Relaxed structures: MgTiS3

Shear strain was applied to MgTiS3 between [100] and [010]. The strain is the decrease of the right angle between them, in hundredths of a radian. Indices refer to the conventional cell of the ordered crystal (P1). Only the atoms relaxed in the strained cells.

MgTiS3 (P1), relaxed in PBEsol (VASP):
10
Lattice="3.4923 0.0054 -0.0083 0.0093 6.048 -0.0062 -1.7682 -0.2543 9.1253" pbc="T T T"
Ti 3.404 4.338 0.14
S 1.767 2.844 0.979
S 0.013 5.846 1.862
Mg 1.749 1.011 3.273
S 0.003 2.497 4.151
S 1.742 5.388 5.179
Ti 0.002 3.959 5.834
S 1.753 2.765 7.143
S -0.004 5.367 8.063
Mg 1.741 1.033 8.915

MgTiS3 (P1), relaxed in LDA (SIESTA):
10
Lattice="3.4717 0.0057 -0.0076 0.0099 5.991 0.0177 -1.7563 -0.2165 9.0203" pbc="T T T"
Ti 3.401 4.262 0.172
S 1.757 2.764 0.996
S 0.013 5.737 1.898
Mg 1.738 1.054 3.217
S 0.001 2.574 4.061
S 1.729 5.439 5.189
Ti -0.003 3.979 5.782
S 1.741 2.749 7.044
S -0.001 5.317 7.998
Mg 1.732 1.023 8.803
